Relaxed structures: YLu2F9

One point defect at a time was put into YLu2F9: F vacancy (site 1 of 5); Lu vacancy; H interstitial. The perfect cell has 36 atoms. Its lattice was held, and the atoms relaxed.

YLu2F9 (P-3m1), relaxed in PBEsol (VASP):
{"group": "P-3m1", "cell": {"a": 3.844, "c": 12.734}, "sites": [["F", "1b", 0, 0, 0.5], ["F", "2c", 0, 0, 0.1703], ["F", "2d", "1/3", "2/3", 0.0407], ["F", "2d", "1/3", "2/3", 0.3692], ["F", "2d", "1/3", "2/3", 0.6992], ["Lu", "2c", 0, 0, 0.3351], ["Y", "1a", 0, 0, 0]]}

A neutral F vacancy (site 1 of 5) in YLu2F9 (P-3m1), 36-atom cell, spin-polarized, relaxed in PBEsol (VASP):
{"group": "P31m", "cell": {"a": 6.658, "c": 12.734}, "sites": [["F", "1a", 0, 0, 0.3679], ["F", "1a", 0, 0, 0.7015], ["F", "2b", "1/3", "2/3", 0.0406], ["F", "2b", "1/3", "2/3", 0.369], ["F", "2b", "1/3", "2/3", 0.6972], ["F", "3c", 0, 0.325, 0.9635], ["F", "3c", 0, 0.3321, 0.6304], ["F", "3c", 0, 0.3355, 0.3003], ["F", "3c", 0, 0.6579, 0.8295], ["F", "3c", 0, 0.6678, 0.4995], ["F", "3c", 0, 0.6815, 0.1696], ["Lu", "3c", 0, 0.6667, 0.6647], ["Lu", "3c", 0, 0.6671, 0.3347], ["Y", "3c", 0, 0.6689, 0.9998]]}

A neutral Lu vacancy in YLu2F9 (P-3m1), 36-atom cell, spin-polarized, relaxed in PBEsol (VASP):
35
Lattice="0 6.6576 0 -5.7657 -3.3288 0 0 0 12.7336" pbc="T T T"
Y -3.764 0.052 0.09
Y -1.829 3.371 0.076
F -5.689 -1.127 0.493
F -3.789 2.291 0.508
F -1.791 -1.018 0.677
F -4.144 0.179 2.216
F -1.87 3.211 2.216
F -5.759 3.311 2.268
F -4.59 -2.635 2.966
F -3.244 -1.707 4.027
F -2.413 1.172 4.014
F -0.344 4.586 4.078
Lu -4.298 0.229 4.369
Lu -1.938 3.219 4.363
F -0.121 2.229 4.708
F -3.902 2.325 5.216
F -5.374 3.227 6.294
F -3.82 -0.112 6.41
F -1.806 3.607 6.435
F -1.711 1.099 7.866
F -5.593 1.132 8.123
F -3.684 4.445 8.185
Lu -5.589 3.338 8.387
Lu -3.672 0.002 8.497
Lu -1.747 3.345 8.504
F -5.642 -1.108 8.923
F -3.606 2.184 8.892
F -1.751 5.606 8.946
F -5.562 3.333 10.52
F -3.77 0.025 10.627
F -1.802 3.371 10.623
F -1.854 1.134 12.222
F -5.701 1.148 12.264
F -3.708 4.511 12.282
Y -5.672 3.374 12.623

A neutral H interstitial in YLu2F9 (P-3m1), 36-atom cell, spin-polarized, relaxed in PBEsol (VASP):
37
Lattice="0 6.6576 0 -5.7657 -3.3288 0 0 0 12.7336" pbc="T T T"
Y -3.857 -0.028 0.031
Y -1.922 3.277 0.042
Y -0.029 6.607 0.047
F -5.746 -1.171 0.439
F -1.972 5.491 0.5
F -3.86 2.181 0.625
F -0.457 0.067 2.218
F -1.416 3.366 2.206
F -3.919 -0.539 2.301
H -3.879 -1.705 2.596
F -3.805 3.911 2.914
Lu -2.035 3.366 4.229
F -2.223 -1.14 4.321
Lu -0.02 6.6 4.287
Lu -3.804 0.358 4.383
F -1.774 1.249 4.433
F -0.073 4.38 4.375
F -5.082 -1.39 4.551
F -3.882 2.579 5.095
F -0.311 -0.087 6.392
F -1.732 3.378 6.352
F -3.78 0.234 6.459
F -3.862 -2.218 7.915
F -1.927 1.158 8.168
F -0.003 4.466 8.154
Lu -3.852 0.029 8.528
Lu -0.013 0.023 8.484
Lu -1.93 3.358 8.467
F -5.722 -1.106 8.929
F -1.979 -1.105 8.92
F -3.856 2.281 8.969
F -3.849 0.003 10.633
F -0.074 -0.017 10.603
F -1.876 3.326 10.595
F -3.851 4.357 12.25
F -5.764 1.084 12.267
F -1.958 1.076 12.261
